Relaxed structures: BaYAs

Biaxial strain was applied to BaYAs in the (110) plane. Positive strain is tensile. Indices refer to the conventional cell of the ordered crystal (I4/mmm). The atoms and the rest of the lattice relaxed, so that the only stress is the imposed one.

BaYAs (I4/mmm), -2% biaxial strain in the (110) plane, relaxed in PBE (VASP):
{"group": "Fmmm", "cell": {"a": 6.179, "b": 6.369, "c": 17.231}, "sites": [["As", "8i", 0, 0, 0.1512], ["Ba", "8e", 0.25, 0.25, 0], ["Y", "8i", 0, 0, 0.3153]]}

BaYAs (I4/mmm), -1% biaxial strain in the (110) plane, relaxed in PBE (VASP):
{"group": "Fmmm", "cell": {"a": 6.242, "b": 6.335, "c": 17.407}, "sites": [["As", "8i", 0, 0, 0.1515], ["Ba", "8e", 0.25, 0.25, 0], ["Y", "8i", 0, 0, 0.3149]]}

BaYAs (I4/mmm), +1% biaxial strain in the (110) plane, relaxed in PBE (VASP):
{"group": "Fmmm", "cell": {"a": 6.279, "b": 6.368, "c": 17.759}, "sites": [["As", "8i", 0, 0, 0.1523], ["Ba", "8e", 0.25, 0.25, 0], ["Y", "8i", 0, 0, 0.3143]]}

BaYAs (I4/mmm), +2% biaxial strain in the (110) plane, relaxed in PBE (VASP):
{"group": "Fmmm", "cell": {"a": 6.258, "b": 6.431, "c": 17.935}, "sites": [["As", "8i", 0, 0, 0.3472], ["Ba", "8e", 0.25, 0.25, 0], ["Y", "8i", 0, 0, 0.1861]]}

BaYAs (I4/mmm), +2% biaxial strain in the (110) plane, other dimensions held, relaxed in PBE (VASP):
{"group": "Fmmm", "cell": {"a": 6.305, "b": 6.431, "c": 17.935}, "sites": [["As", "8i", 0, 0, 0.1528], ["Ba", "8e", 0.25, 0.25, 0], ["Y", "8i", 0, 0, 0.3139]]}
